Trigonal SrHfB2C2 from first principles

The starting structure is that of LuBC (P6_3/mmc), with Lu replaced by equal parts of Sr and Hf in one ordered arrangement.

VASP relaxed the cell in r2SCAN, with PBE PAW potentials (B, C, Sr_sv, Hf_pv), a 520 eV cutoff, Gaussian smearing of 0.1 eV. A copy was also relaxed with PBEsol (Quantum ESPRESSO) and the machine-learned potential PET-MAD-S 1.6.

Computing times, on virtual CPUs of a shared Intel Xeon server
Method | k-points | One run
r2SCAN (VASP) | 16×16×5 | not given
r2SCAN (GPAW) | 16×16×5 | 55 s on 8 CPUs
PBEsol (Quantum ESPRESSO) | 16×16×5 | not given
PET-MAD-S 1.6 | n/a | under 1 s on 1 CPU
One run is the wall time to compute the 6-atom cell from scratch, at fixed geometry with those k-points, plus any analysis of its bands, orbitals and charges, which differs between methods.

The formation energy's elemental references include diamond-cubic C. The density of states is a broadened average over interpolated bands, and can be 20% or more from the value at the Fermi level itself.

The crystal is trigonal, P-3m1 (No. 164), with a = 2.965 Å, c = 8.202 Å. Its sites are B 2d (2/3, 1/3, 0.225); C 2d (1/3, 2/3, 0.229); Sr 1b (0, 0, 1/2); Hf 1a (0, 0, 0).

Property | r2SCAN | PBEsol | PET-MAD-S 1.6
Formation energy (eV/atom) | −0.204 | −0.233 | −0.218
Volume per atom (Å³) | 10.41 | 10.18 | 10.40
Bulk modulus (GPa) | n/a | n/a | 196
Density of states at E_F (states/eV per atom) | 0.16 | 0.16 | n/a
Highest phonon at Γ (cm⁻¹) | n/a | 870 | 869

It has no band gap in r2SCAN, and the states at the Fermi level are mainly Hf d and Sr d.

At 0 K, PBEsol finds no imaginary vibration at the zone centre.